Relaxed structures: Sc2MgCdGa2O8

In Sc2MgCdGa2O8, every Ga atom was replaced by Al or In. Each began in the structure of Sc2MgCdGa2O8, and the atoms and the lattice relaxed within its symmetry.

Sc2MgCdGa2O8 (Pm), relaxed in PBEsol (VASP):
{"group": "Pm", "cell": {"a": 5.781, "b": 3.305, "c": 8.847, "beta": 102.48}, "sites": [["Cd", "1b", 0.2814, 0.5, 0.3327], ["Ga", "1a", 0.2177, 0, 0.6461], ["Ga", "1b", 0.7161, 0.5, 0.6442], ["Mg", "1a", 0.7785, 0, 0.3368], ["O", "1a", 0.114, 0, 0.4248], ["O", "1a", 0.2991, 0, 0.8696], ["O", "1a", 0.699, 0, 0.1077], ["O", "1a", 0.8894, 0, 0.6681], ["O", "1b", 0.1896, 0.5, 0.0853], ["O", "1b", 0.3856, 0.5, 0.6392], ["O", "1b", 0.6652, 0.5, 0.4189], ["O", "1b", 0.778, 0.5, 0.872], ["Sc", "1a", 0.9882, 0, 0.9661], ["Sc", "1b", 0.4982, 0.5, 0.9886]]}

Sc2MgCdAl2O8 (Pm), held on the lattice of Sc2MgCdGa2O8, relaxed in PBEsol (VASP):
{"group": "Pm", "cell": {"a": 5.781, "b": 3.305, "c": 8.847, "beta": 102.47}, "sites": [["Al", "1a", 0.2183, 0, 0.6467], ["Al", "1b", 0.7154, 0.5, 0.6463], ["Cd", "1b", 0.2817, 0.5, 0.3334], ["Mg", "1a", 0.7807, 0, 0.3426], ["O", "1a", 0.1196, 0, 0.433], ["O", "1a", 0.2951, 0, 0.8623], ["O", "1a", 0.6968, 0, 0.1074], ["O", "1a", 0.8865, 0, 0.6624], ["O", "1b", 0.1899, 0.5, 0.0836], ["O", "1b", 0.3861, 0.5, 0.6434], ["O", "1b", 0.6657, 0.5, 0.4286], ["O", "1b", 0.7777, 0.5, 0.8645], ["Sc", "1a", 0.989, 0, 0.9614], ["Sc", "1b", 0.4974, 0.5, 0.9844]]}
